Crystal record: TiAlSi4 (F222)

The starting structure is that of TiSi2 (Fddd), with 1/2 of the Ti replaced by Al in one ordered arrangement.

Method
VASP relaxed the cell in PBE, with PBE PAW potentials (Al, Si, Ti_sv), a 500 eV cutoff, Gaussian smearing of 0.1 eV. A copy was also relaxed with the machine-learned potential PET-OMat-S.

Computing times, on virtual CPUs of a shared server
Method | k-points | One run
PBE (VASP) | 10×10×10 | 4.4 min on 2 CPUs
r2SCAN+rVV10 (VASP) | 10×10×10 | 18 min on 2 CPUs
PET-OMat-S | n/a | under 1 s on 1 CPU
One run is the wall time to compute the 6-atom cell from scratch, at fixed geometry with those k-points, plus any analysis of its bands, orbitals and charges, which differs between methods.

A machine-learned potential finds that this structure, once disturbed, distorts and gains at least 30 meV per atom. The density of states is a broadened average over interpolated bands, and can be 20% or more from the value at the Fermi level itself.

Properties
Method | Formation energy (eV/atom) | Volume per atom (Å³) | Density of states at E_F (states/eV per atom)
PBE | −0.047 | 14.50 | 0.50
PET-OMat-S | −0.045 | 14.64 | n/a

It has no band gap in PBE, and the states at the Fermi level are mainly Ti d and Si p.

Stability
At 0 K, PET-OMat-S finds it unstable against strain.

Structure
{"space_group": "F222 (No. 22)", "abc_angstrom": [4.733, 8.312, 8.848], "angles": [90, 90, 90], "sites": [["Al", "4d", 0.25, 0.25, 0.75], ["Si", "8f", 0, 0.1595, 0], ["Si", "8i", 0.25, 0.0894, 0.25], ["Ti", "4b", 0, 0, 0.5]]}